Monoclinic Cs2SrGe2Se4 from first principles

This crystal was built from Cs2SrSn2Se4 (C2/m) by replacing Sn by Ge.

VASP relaxed the cell in r2SCAN, with PBE PAW potentials (Ge_d, Se, Sr_sv, Cs_sv), a 500 eV cutoff, Gaussian smearing of 0.02 eV. That geometry also served for the hybrid HSE06 (VASP). A copy was also relaxed with PBEsol (GPAW) and the machine-learned potential SevenNet-0.

Computing times, on virtual CPUs of a shared Intel Xeon server
Method | k-points | One run
r2SCAN (VASP) | 6×3×6 | not given
PBEsol (GPAW) | 6×3×6 | 6.9 min on 2 CPUs
revTPSS (VASP) | 6×3×6 | not given
HSE06 (VASP) | 4×2×4 | not given
SevenNet-0 | n/a | under 1 s on 1 CPU
One run is the wall time to compute the 9-atom cell from scratch, at fixed geometry with those k-points, plus any analysis of its bands, orbitals and charges, which differs between methods.

Monoclinic, C2/m (No. 12), with a = 17.928 Å, b = 4.103 Å, c = 9.041 Å, β = 117.4°
Se 4i (0.1889, 0, 0.225), 4i (0.4462, 0, 0.192)
Sr 2a (0, 0, 0)
Ge 4i (0.6961, 0, 0.043)
Cs 4i (0.1213, 0, 0.547)

Band gap (eV): r2SCAN gives 0.93, HSE06 gives 1.23, PBEsol gives 0.70
Formation energy (eV/atom): r2SCAN gives −1.148, PBEsol gives −1.010, SevenNet-0 gives −1.034
Volume per atom (Å³): r2SCAN gives 32.81, PBEsol gives 31.17, SevenNet-0 gives 35.03
Harmonic-mean electron mass (m_e): r2SCAN gives 0.336, PBEsol gives 0.297
Harmonic-mean hole mass (m_e): r2SCAN gives 0.58, PBEsol gives 0.50

In r2SCAN the gap is indirect; the valence edge is mainly Se p and Ge s.

At 0 K, SevenNet-0 finds it unstable, with imaginary vibration at the zone centre (down to 48i cm⁻¹).